Relaxed structures: Ge2Si3

A uniaxial stress strained Ge2Si3 along [001]. Positive strain is tensile. The atoms and the rest of the lattice relaxed, so that the only stress is the imposed one.

Ge2Si3 (Imm2), relaxed in PBEsol (VASP):
{"group": "Imm2", "cell": {"a": 3.904, "b": 3.906, "c": 27.562}, "sites": [["Ge", "2a", 0, 0, 0.1014], ["Ge", "2a", 0, 0, 0.5008], ["Ge", "2a", 0, 0, 0.9003], ["Ge", "2b", 0, 0.5, 0.3476], ["Si", "2a", 0, 0, 0.2974], ["Si", "2a", 0, 0, 0.7003], ["Si", "2b", 0, 0.5, 0.1518], ["Si", "2b", 0, 0.5, 0.5511], ["Si", "2b", 0, 0.5, 0.7489], ["Si", "2b", 0, 0.5, 0.9504]]}

Ge2Si3 (Imm2), -0.5% uniaxial strain along [001], relaxed in r2SCAN (VASP):
{"group": "Imm2", "cell": {"a": 3.911, "b": 3.913, "c": 27.461}, "sites": [["Ge", "2a", 0, 0, 0.1013], ["Ge", "2a", 0, 0, 0.5007], ["Ge", "2a", 0, 0, 0.9003], ["Ge", "2b", 0, 0.5, 0.3477], ["Si", "2a", 0, 0, 0.2974], ["Si", "2a", 0, 0, 0.7003], ["Si", "2b", 0, 0.5, 0.1518], ["Si", "2b", 0, 0.5, 0.551], ["Si", "2b", 0, 0.5, 0.749], ["Si", "2b", 0, 0.5, 0.9504]]}

Ge2Si3 (Imm2), -0.5% uniaxial strain along [001], relaxed in PBEsol (VASP):
{"group": "Imm2", "cell": {"a": 3.909, "b": 3.911, "c": 27.424}, "sites": [["Ge", "2a", 0, 0, 0.1014], ["Ge", "2a", 0, 0, 0.5008], ["Ge", "2a", 0, 0, 0.9003], ["Ge", "2b", 0, 0.5, 0.3476], ["Si", "2a", 0, 0, 0.2974], ["Si", "2a", 0, 0, 0.7003], ["Si", "2b", 0, 0.5, 0.1519], ["Si", "2b", 0, 0.5, 0.5511], ["Si", "2b", 0, 0.5, 0.7489], ["Si", "2b", 0, 0.5, 0.9504]]}

Ge2Si3 (Imm2), +0.5% uniaxial strain along [001], relaxed in r2SCAN (VASP):
{"group": "Imm2", "cell": {"a": 3.901, "b": 3.903, "c": 27.737}, "sites": [["Ge", "2a", 0, 0, 0.1013], ["Ge", "2a", 0, 0, 0.5007], ["Ge", "2a", 0, 0, 0.9003], ["Ge", "2b", 0, 0.5, 0.3477], ["Si", "2a", 0, 0, 0.2975], ["Si", "2a", 0, 0, 0.7003], ["Si", "2b", 0, 0.5, 0.1518], ["Si", "2b", 0, 0.5, 0.551], ["Si", "2b", 0, 0.5, 0.749], ["Si", "2b", 0, 0.5, 0.9504]]}

Ge2Si3 (Imm2), +0.5% uniaxial strain along [001], relaxed in PBEsol (VASP):
{"group": "Imm2", "cell": {"a": 3.899, "b": 3.901, "c": 27.699}, "sites": [["Ge", "2a", 0, 0, 0.1014], ["Ge", "2a", 0, 0, 0.5007], ["Ge", "2a", 0, 0, 0.9003], ["Ge", "2b", 0, 0.5, 0.3476], ["Si", "2a", 0, 0, 0.2974], ["Si", "2a", 0, 0, 0.7003], ["Si", "2b", 0, 0.5, 0.1518], ["Si", "2b", 0, 0.5, 0.5511], ["Si", "2b", 0, 0.5, 0.749], ["Si", "2b", 0, 0.5, 0.9504]]}

Ge2Si3 (Imm2), +1% uniaxial strain along [001], relaxed in r2SCAN (VASP):
{"group": "Imm2", "cell": {"a": 3.896, "b": 3.898, "c": 27.875}, "sites": [["Ge", "2a", 0, 0, 0.3477], ["Ge", "2b", 0, 0.5, 0.1013], ["Ge", "2b", 0, 0.5, 0.5007], ["Ge", "2b", 0, 0.5, 0.9003], ["Si", "2a", 0, 0, 0.1518], ["Si", "2a", 0, 0, 0.551], ["Si", "2a", 0, 0, 0.749], ["Si", "2a", 0, 0, 0.9504], ["Si", "2b", 0, 0.5, 0.2975], ["Si", "2b", 0, 0.5, 0.7003]]}

Ge2Si3 (Imm2), +1% uniaxial strain along [001], relaxed in PBEsol (VASP):
{"group": "Imm2", "cell": {"a": 3.893, "b": 3.895, "c": 27.837}, "sites": [["Ge", "2a", 0, 0, 0.3477], ["Ge", "2b", 0, 0.5, 0.1014], ["Ge", "2b", 0, 0.5, 0.5007], ["Ge", "2b", 0, 0.5, 0.9003], ["Si", "2a", 0, 0, 0.1518], ["Si", "2a", 0, 0, 0.5511], ["Si", "2a", 0, 0, 0.749], ["Si", "2a", 0, 0, 0.9504], ["Si", "2b", 0, 0.5, 0.2974], ["Si", "2b", 0, 0.5, 0.7003]]}

Ge2Si3 (Imm2), +1% uniaxial strain along [001], other dimensions held, relaxed in r2SCAN (VASP):
{"group": "Imm2", "cell": {"a": 3.906, "b": 3.909, "c": 27.875}, "sites": [["Ge", "2a", 0, 0, 0.3477], ["Ge", "2b", 0, 0.5, 0.1013], ["Ge", "2b", 0, 0.5, 0.5007], ["Ge", "2b", 0, 0.5, 0.9003], ["Si", "2a", 0, 0, 0.1518], ["Si", "2a", 0, 0, 0.551], ["Si", "2a", 0, 0, 0.749], ["Si", "2a", 0, 0, 0.9504], ["Si", "2b", 0, 0.5, 0.2975], ["Si", "2b", 0, 0.5, 0.7003]]}

Ge2Si3 (Imm2), +1% uniaxial strain along [001], other dimensions held, relaxed in PBEsol (VASP):
{"group": "Imm2", "cell": {"a": 3.902, "b": 3.908, "c": 27.837}, "sites": [["Ge", "2a", 0, 0, 0.3476], ["Ge", "2b", 0, 0.5, 0.1014], ["Ge", "2b", 0, 0.5, 0.5008], ["Ge", "2b", 0, 0.5, 0.9003], ["Si", "2a", 0, 0, 0.1518], ["Si", "2a", 0, 0, 0.5511], ["Si", "2a", 0, 0, 0.7489], ["Si", "2a", 0, 0, 0.9504], ["Si", "2b", 0, 0.5, 0.2974], ["Si", "2b", 0, 0.5, 0.7003]]}
